Relaxed structures: BiSb3SeTe5

One point defect at a time was put into BiSb3SeTe5: Te vacancy (site 3 of 5); H interstitial. The perfect cell has 30 atoms. Its lattice was held, and the atoms relaxed.

BiSb3SeTe5 (Cm), relaxed in PBE+D3(BJ):
{"group": "Cm", "cell": {"a": 7.382, "b": 4.262, "c": 19.912, "beta": 97.1}, "sites": [["Bi", "2a", 0.2034, 0, 0.6083], ["Sb", "2a", 0.1982, 0.5, 0.0963], ["Sb", "2a", 0.2984, 0, 0.8967], ["Sb", "2a", 0.3015, 0.5, 0.4028], ["Se", "2a", 0.3958, 0.5, 0.6851], ["Te", "2a", 0.0015, 0.5, 0.5034], ["Te", "2a", 0.1027, 0.5, 0.8104], ["Te", "2a", 0.1052, 0, 0.316], ["Te", "2a", 0.3945, 0, 0.1835], ["Te", "2a", 0.4989, 0.5, 0.9975]]}

A neutral Te vacancy (site 3 of 5) in BiSb3SeTe5 (Cm), 30-atom cell, relaxed in PBE+D3(BJ):
29
Lattice="0 7.382 0 -6.393 -3.691 0 0 -2.4607 19.759" pbc="T T T"
Te 0 0.062 0
Sb 0 4.937 1.9
Sb -4.26 -2.458 2.047
Sb -2.133 1.233 2.047
Te -2.116 -1.236 3.706
Te -4.277 2.455 3.706
Te 0 2.477 3.716
Se -4.26 -0.006 6.231
Se 0 -0.006 6.185
Se -2.133 3.685 6.231
Bi -4.255 -2.473 7.763
Bi -2.138 1.218 7.763
Bi 0 4.935 7.76
Te -2.142 -1.235 9.823
Te -4.251 2.456 9.823
Te 0 2.456 9.857
Sb 0 0.009 11.839
Sb -4.262 -0.009 11.857
Sb -2.131 3.682 11.857
Te -4.3 -2.444 13.567
Te -2.093 1.247 13.567
Te 0 4.882 13.561
Te -2.134 -1.231 16.203
Te -4.259 2.46 16.203
Sb -4.397 -0.07 17.802
Sb 0 0.17 17.809
Sb -1.996 3.621 17.802
Te -4.205 -2.492 19.753
Te -2.189 1.199 19.753

A neutral H interstitial in BiSb3SeTe5 (Cm), 30-atom cell, relaxed in PBE+D3(BJ):
31
Lattice="0 7.382 0 -6.393 -3.691 0 0 -2.4607 19.759" pbc="T T T"
Te -4.309 -0.141 0.101
Te -2.18 3.636 0.059
Te -0.046 7.327 0.059
Sb -4.309 -2.549 2.075
Sb -2.188 1.168 2.08
Sb -0.038 4.86 2.08
Te -2.183 -1.276 3.754
Te -4.309 2.367 3.814
Te -0.043 2.415 3.754
Se -0.041 0.044 6.186
Se -4.309 0.074 6.15
Se -2.185 3.735 6.186
Bi -4.309 -2.391 7.712
Bi -2.182 1.284 7.699
Bi -0.044 4.975 7.699
Te -2.178 -1.172 9.778
Te -0.048 2.519 9.778
Te -4.309 2.562 9.751
Sb -4.309 0.179 11.662
Sb -0.062 0.078 11.777
Sb -2.164 3.769 11.777
Te -4.309 -2.323 13.446
Te -2.195 1.295 13.469
Te -0.03 4.986 13.469
H -4.309 -3.71 14.911
Te -2.203 -1.298 16.162
Te -4.309 2.305 16.174
Te -0.023 2.393 16.162
Sb -0.081 -0.09 17.87
Sb -2.145 3.601 17.87
Sb -4.309 -0.229 18.018
